Relaxed structures from a DFT study of a vacancy on Ga's site in GaP (F-43m)

They can include metastable forms, forms that only their symmetry keeps from distorting, and reference structures, such as a clean host or a free molecule. Many lattices were held, and may come from another functional.

A supercell with the defect (31 Ga and 32 P atoms, charge -3), relaxed in r2SCAN:
63
Lattice="0 10.9335 0 -10.9335 0 0 0 0 10.9335" pbc="T T T"
Ga -5.468 -0.001 -0.001
Ga -5.468 5.466 -0.001
Ga -0.001 5.466 -0.001
Ga -8.264 2.67 0.074
Ga -2.672 8.262 0.074
P -9.681 1.253 1.253
P -1.255 9.679 1.253
P -4.079 1.361 1.361
P -6.837 4.097 1.359
P -1.362 4.077 1.361
P -4.098 6.835 1.359
P -9.573 6.855 1.361
P -6.856 9.571 1.361
Ga -8.264 0.074 2.67
Ga -10.859 2.67 2.67
Ga -5.464 2.719 2.719
Ga -8.214 5.47 2.719
Ga -2.721 5.462 2.719
Ga -5.472 8.213 2.719
Ga -0.076 8.262 2.67
Ga -2.672 10.858 2.67
P -6.837 1.359 4.097
P -1.362 1.361 4.077
P -9.575 4.097 4.097
P -4.097 4.096 4.096
P -6.838 6.836 4.096
P -1.361 6.836 4.097
P -9.573 9.571 4.077
P -4.098 9.573 4.097
Ga -5.468 -0.001 5.466
Ga -0.001 -0.001 5.466
Ga -8.214 2.719 5.47
Ga -2.721 2.719 5.462
Ga -5.468 5.466 5.466
Ga -0.001 5.466 5.466
Ga -8.214 8.213 5.462
Ga -2.721 8.213 5.47
P -4.098 1.359 6.836
P -6.838 4.096 6.836
P -1.361 4.097 6.836
P -9.575 6.835 6.836
P -4.097 6.837 6.837
P -6.837 9.573 6.836
P -9.573 1.361 6.855
P -1.362 9.571 6.855
Ga -5.472 2.719 8.213
Ga -8.214 5.462 8.213
Ga -2.721 5.47 8.213
Ga -5.464 8.213 8.213
Ga -2.672 0.074 8.262
Ga -0.076 2.67 8.262
Ga -10.859 8.262 8.262
Ga -8.264 10.858 8.262
P -6.856 1.361 9.571
P -9.573 4.077 9.571
P -4.098 4.097 9.573
P -6.837 6.835 9.573
P -1.362 6.855 9.571
P -4.079 9.571 9.571
P -1.255 1.254 9.679
P -9.681 9.679 9.679
Ga -2.672 2.67 10.858
Ga -8.264 8.262 10.858

A supercell with the defect (107 Ga and 108 P atoms, charge -3), relaxed in r2SCAN:
215
Lattice="0 16.4002 0 -16.4002 0 0 0 0 16.4002" pbc="T T T"
Ga -10.967 0 0
Ga -5.434 0 0
Ga -8.2 2.727 0
Ga 0 5.434 0
Ga -10.942 5.458 0.008
Ga -13.674 8.2 0
Ga -8.2 8.2 0
Ga -2.727 8.2 0
Ga -5.458 10.942 0.008
Ga 0 10.967 0
Ga -8.2 13.674 0
Ga -13.739 2.661 0.079
Ga -2.661 13.739 0.079
P -15.158 1.243 1.243
P -1.243 15.158 1.243
P -9.573 1.365 1.365
P -4.067 1.36 1.36
P -12.307 4.093 1.358
P -6.828 4.095 1.366
P -1.36 4.067 1.36
P -15.036 6.827 1.365
P -9.566 6.834 1.366
P -4.095 6.828 1.366
P -12.305 9.572 1.366
P -6.834 9.566 1.366
P -1.365 9.573 1.365
P -15.04 12.333 1.36
P -9.572 12.305 1.366
P -4.093 12.307 1.358
P -12.333 15.04 1.36
P -6.827 15.036 1.365
Ga -8.2 0 2.727
Ga -13.739 0.079 2.661
Ga -16.321 2.661 2.661
Ga -10.948 2.732 2.732
Ga -5.44 2.711 2.711
Ga -2.711 5.44 2.711
Ga -13.668 5.452 2.732
Ga -8.197 5.461 2.729
Ga -10.939 8.203 2.729
Ga -5.461 8.197 2.729
Ga 0 8.2 2.727
Ga -8.203 10.939 2.729
Ga -2.732 10.948 2.732
Ga -13.689 10.96 2.711
Ga -10.96 13.689 2.711
Ga -5.452 13.668 2.732
Ga -0.079 13.739 2.661
Ga -2.661 16.321 2.661
P -12.307 1.359 4.093
P -6.828 1.366 4.095
P -1.36 1.36 4.067
P -15.042 4.093 4.093
P -9.566 4.099 4.099
P -4.094 4.094 4.094
P -12.302 6.834 4.099
P -6.831 6.831 4.099
P -1.366 6.828 4.095
P -15.034 9.572 4.095
P -9.569 9.569 4.099
P -4.099 9.566 4.099
P -12.307 12.307 4.094
P -6.834 12.302 4.099
P -1.358 12.307 4.093
P -15.04 15.04 4.067
P -9.572 15.034 4.095
P -4.093 15.042 4.093
Ga 0 0 5.434
Ga -2.711 2.711 5.44
Ga -13.689 13.689 5.44
Ga -10.942 0.008 5.458
Ga -13.668 2.732 5.452
Ga -8.197 2.729 5.461
Ga -16.392 5.458 5.458
Ga -10.936 5.464 5.464
Ga -5.458 5.458 5.458
Ga -13.671 8.203 5.461
Ga -8.2 8.2 5.463
Ga -2.729 8.197 5.461
Ga -10.942 10.942 5.458
Ga -5.464 10.936 5.464
Ga -0.008 10.942 5.458
Ga -8.203 13.671 5.461
Ga -2.732 13.668 5.452
Ga -5.458 16.392 5.458
P -15.036 1.365 6.827
P -9.566 1.366 6.834
P -4.095 1.366 6.828
P -12.302 4.099 6.834
P -6.831 4.099 6.831
P -1.366 4.095 6.828
P -15.034 6.834 6.834
P -9.567 6.833 6.833
P -4.099 6.831 6.831
P -12.302 9.569 6.831
P -6.833 9.567 6.833
P -1.366 9.566 6.834
P -15.034 12.305 6.828
P -9.569 12.302 6.831
P -4.099 12.302 6.834
P -12.305 15.034 6.828
P -6.834 15.034 6.834
P -1.365 15.036 6.827
Ga -13.674 0 8.2
Ga -8.2 0 8.2
Ga -2.727 0 8.2
Ga -10.939 2.729 8.203
Ga -5.461 2.729 8.197
Ga 0 2.727 8.2
Ga -13.671 5.461 8.203
Ga -8.2 5.463 8.2
Ga -2.729 5.461 8.197
Ga -10.937 8.2 8.2
Ga -5.463 8.2 8.2
Ga 0 8.2 8.2
Ga -13.671 10.939 8.197
Ga -8.2 10.937 8.2
Ga -2.729 10.939 8.203
Ga -10.939 13.671 8.197
Ga -5.461 13.671 8.203
Ga 0 13.674 8.2
P -12.305 1.366 9.572
P -6.834 1.366 9.566
P -1.365 1.365 9.573
P -15.034 4.095 9.572
P -9.569 4.099 9.569
P -4.099 4.099 9.566
P -12.302 6.831 9.569
P -6.833 6.833 9.567
P -1.366 6.834 9.566
P -15.034 9.566 9.566
P -9.567 9.567 9.567
P -4.099 9.569 9.569
P -12.302 12.302 9.566
P -6.831 12.302 9.569
P -1.366 12.305 9.572
P -15.036 15.036 9.573
P -9.566 15.034 9.566
P -4.095 15.034 9.572
Ga -5.458 0.008 10.942
Ga -8.203 2.729 10.939
Ga -2.732 2.732 10.948
Ga -10.942 5.458 10.942
Ga -5.464 5.464 10.936
Ga -0.008 5.458 10.942
Ga -13.671 8.197 10.939
Ga -8.2 8.2 10.937
Ga -2.729 8.203 10.939
Ga -16.392 10.942 10.942
Ga -10.936 10.936 10.936
Ga -5.458 10.942 10.942
Ga -13.668 13.668 10.948
Ga -8.197 13.671 10.939
Ga -10.942 16.392 10.942
Ga 0 0 10.967
Ga -13.689 2.711 10.96
Ga -2.711 13.689 10.96
P -15.04 1.36 12.333
P -9.572 1.366 12.305
P -4.093 1.359 12.307
P -12.307 4.094 12.307
P -6.834 4.099 12.302
P -1.358 4.093 12.307
P -15.034 6.828 12.305
P -9.569 6.831 12.302
P -4.099 6.834 12.302
P -12.302 9.566 12.302
P -6.831 9.569 12.302
P -1.366 9.572 12.305
P -15.042 12.307 12.307
P -9.566 12.302 12.302
P -4.094 12.307 12.307
P -12.307 15.042 12.307
P -6.828 15.034 12.305
P -1.36 15.04 12.333
Ga -8.2 0 13.674
Ga -2.661 0.079 13.739
Ga -10.96 2.711 13.689
Ga -5.452 2.732 13.668
Ga -0.079 2.661 13.739
Ga -13.689 5.44 13.689
Ga -8.203 5.461 13.671
Ga -2.732 5.452 13.668
Ga -10.939 8.197 13.671
Ga -5.461 8.203 13.671
Ga 0 8.2 13.674
Ga -13.668 10.948 13.668
Ga -8.197 10.939 13.671
Ga -2.711 10.96 13.689
Ga -16.321 13.739 13.739
Ga -10.948 13.668 13.668
Ga -5.44 13.689 13.689
Ga -13.739 16.321 13.739
P -12.333 1.36 15.04
P -6.827 1.365 15.036
P -15.04 4.067 15.04
P -9.572 4.095 15.034
P -4.093 4.093 15.042
P -12.305 6.828 15.034
P -6.834 6.834 15.034
P -1.365 6.827 15.036
P -15.036 9.573 15.036
P -9.566 9.566 15.034
P -4.095 9.572 15.034
P -12.307 12.307 15.042
P -6.828 12.305 15.034
P -1.36 12.333 15.04
P -9.573 15.036 15.036
P -4.067 15.04 15.04
P -1.243 1.243 15.158
P -15.158 15.158 15.158
Ga -2.661 2.661 16.321
Ga -13.739 13.739 16.321
Ga -5.458 5.458 16.392
Ga -10.942 10.942 16.392

A supercell with the defect (31 Ga and 32 P atoms, charge -3), relaxed in HSE06 with r2SCAN's correction to the forces for the k-mesh:
63
Lattice="0 10.9251 0 -10.9251 0 0 0 0 10.9251" pbc="T T T"
Ga -5.463 0 0
Ga -5.463 5.462 0
Ga 0 5.462 0
Ga -8.257 2.668 0.075
Ga -2.669 8.256 0.077
P -9.675 1.25 1.247
P -1.25 9.675 1.25
P -4.074 1.361 1.36
P -6.831 4.094 1.359
P -1.36 4.075 1.36
P -4.094 6.831 1.359
P -9.564 6.851 1.36
P -6.85 9.565 1.36
Ga -8.258 0.075 2.668
Ga -10.85 2.667 2.668
Ga -5.459 2.717 2.718
Ga -8.208 5.466 2.718
Ga -2.718 5.457 2.718
Ga -5.468 8.207 2.718
Ga -0.077 8.256 2.669
Ga -2.669 10.848 2.669
P -6.831 1.359 4.093
P -1.36 1.361 4.074
P -9.566 4.094 4.093
P -4.093 4.093 4.093
P -6.832 6.832 4.093
P -1.359 6.831 4.094
P -9.564 9.565 4.074
P -4.094 9.566 4.094
Ga -5.463 0 5.463
Ga 0 0 5.463
Ga -8.207 2.718 5.466
Ga -2.718 2.717 5.459
Ga -5.463 5.462 5.463
Ga 0 5.462 5.463
Ga -8.208 8.207 5.459
Ga -2.718 8.207 5.468
P -9.563 1.362 6.849
P -4.093 1.359 6.831
P -6.831 4.094 6.831
P -1.359 4.094 6.831
P -9.566 6.832 6.831
P -4.093 6.832 6.832
P -6.831 9.566 6.831
P -1.36 9.565 6.85
Ga -5.466 2.718 8.207
Ga -8.207 5.459 8.207
Ga -2.718 5.466 8.208
Ga -5.459 8.207 8.208
Ga -2.668 0.075 8.258
Ga -0.075 2.668 8.257
Ga -10.85 8.258 8.258
Ga -8.257 10.85 8.257
P -6.849 1.362 9.563
P -9.563 4.076 9.563
P -4.093 4.094 9.566
P -6.831 6.832 9.566
P -1.36 6.851 9.564
P -4.074 9.565 9.564
P -1.247 1.25 9.675
P -9.675 9.678 9.675
Ga -2.668 2.667 10.85
Ga -8.258 8.257 10.85

A supercell with the defect (31 Ga and 32 P atoms, charge -3), relaxed in PBEsol with r2SCAN's correction to the forces for the k-mesh:
63
Lattice="0 10.9486 0 -10.9486 0 0 0 0 10.9486" pbc="T T T"
Ga -5.475 -0.001 0.001
Ga -5.475 5.474 0.001
Ga -0.001 5.474 0.001
Ga -8.286 2.663 0.08
Ga -2.664 8.285 0.08
P -9.735 1.214 1.212
P -1.212 9.736 1.212
P -4.078 1.363 1.362
P -6.851 4.098 1.359
P -1.362 4.08 1.362
P -9.585 6.87 1.362
P -4.097 6.852 1.359
P -6.869 9.587 1.362
Ga -8.286 0.079 2.664
Ga -10.87 2.663 2.664
Ga -5.47 2.722 2.723
Ga -8.227 5.478 2.723
Ga -2.723 5.469 2.723
Ga -5.48 8.226 2.723
Ga -0.08 8.285 2.664
Ga -2.664 10.868 2.664
P -6.851 1.36 4.097
P -1.362 1.363 4.078
P -9.589 4.098 4.097
P -4.101 4.102 4.101
P -6.846 6.848 4.101
P -1.359 6.852 4.097
P -9.585 9.587 4.078
P -4.097 9.59 4.097
Ga -5.475 -0.001 5.475
Ga -0.001 -0.001 5.475
Ga -8.227 2.722 5.48
Ga -2.723 2.722 5.47
Ga -5.475 5.474 5.475
Ga -0.001 5.474 5.475
Ga -8.227 8.226 5.47
Ga -2.723 8.226 5.48
P -6.846 4.102 6.846
P -4.101 6.848 6.846
P -9.585 1.363 6.869
P -4.097 1.36 6.851
P -1.359 4.098 6.851
P -9.589 6.852 6.851
P -6.851 9.59 6.851
P -1.362 9.587 6.869
Ga -5.48 2.722 8.227
Ga -8.227 5.469 8.227
Ga -2.723 5.478 8.227
Ga -5.47 8.226 8.227
Ga -2.664 0.079 8.286
Ga -0.08 2.663 8.286
Ga -10.87 8.285 8.286
Ga -8.286 10.868 8.286
P -6.869 1.363 9.585
P -9.585 4.08 9.585
P -4.097 4.098 9.589
P -6.851 6.852 9.589
P -1.362 6.87 9.585
P -4.078 9.587 9.585
P -1.212 1.214 9.735
P -9.735 9.736 9.735
Ga -2.664 2.663 10.87
Ga -8.286 8.285 10.87
